Relaxed structures: Ba4Pt2AuZn

Superlattices of Ba4Pt2AuZn and Sr4Pt2AuZn were built with (0001) interfaces. Each has n planes of Ba and then n of Sr, and n was varied. Each stands free: its atoms and lattice relaxed, so the two kinds of layer share one in-plane lattice. The two pure crystals are given unstrained, in the same structure.

Ba2Sr2Pt2AuZn (P-6m2), 2 + 2 superlattice, relaxed in PBEsol:
{"group": "P-6m2", "cell": {"a": 4.559, "c": 15.635}, "sites": [["Au", "1e", "2/3", "1/3", 0], ["Ba", "2g", 0, 0, 0.1273], ["Pt", "1c", "1/3", "2/3", 0], ["Pt", "1d", "1/3", "2/3", 0.5], ["Sr", "2i", "2/3", "1/3", 0.3809], ["Zn", "1b", 0, 0, 0.5]]}

Ba2Sr2Pt2AuZn (P3m1), 4 + 4 superlattice, relaxed in PBEsol:
{"group": "P3m1", "cell": {"a": 4.565, "c": 30.985}, "sites": [["Au", "1a", 0, 0, 0.0051], ["Au", "1a", 0, 0, 0.4948], ["Ba", "1a", 0, 0, 0.6802], ["Ba", "1a", 0, 0, 0.8083], ["Ba", "1b", "1/3", "2/3", 0.0694], ["Ba", "1b", "1/3", "2/3", 0.941], ["Pt", "1c", "2/3", "1/3", 0.0051], ["Pt", "1c", "2/3", "1/3", 0.2556], ["Pt", "1c", "2/3", "1/3", 0.4949], ["Pt", "1c", "2/3", "1/3", 0.7444], ["Sr", "1a", 0, 0, 0.1961], ["Sr", "1a", 0, 0, 0.3153], ["Sr", "1b", "1/3", "2/3", 0.4356], ["Sr", "1b", "1/3", "2/3", 0.554], ["Zn", "1b", "1/3", "2/3", 0.2557], ["Zn", "1b", "1/3", "2/3", 0.7443]]}

Sr4Pt2AuZn (P-6m2), relaxed in PBEsol:
{"group": "P-6m2", "cell": {"a": 4.509, "c": 15.064}, "sites": [["Au", "1e", "2/3", "1/3", 0], ["Pt", "1c", "1/3", "2/3", 0], ["Pt", "1d", "1/3", "2/3", 0.5], ["Sr", "2g", 0, 0, 0.1242], ["Sr", "2i", "2/3", "1/3", 0.3747], ["Zn", "1b", 0, 0, 0.5]]}
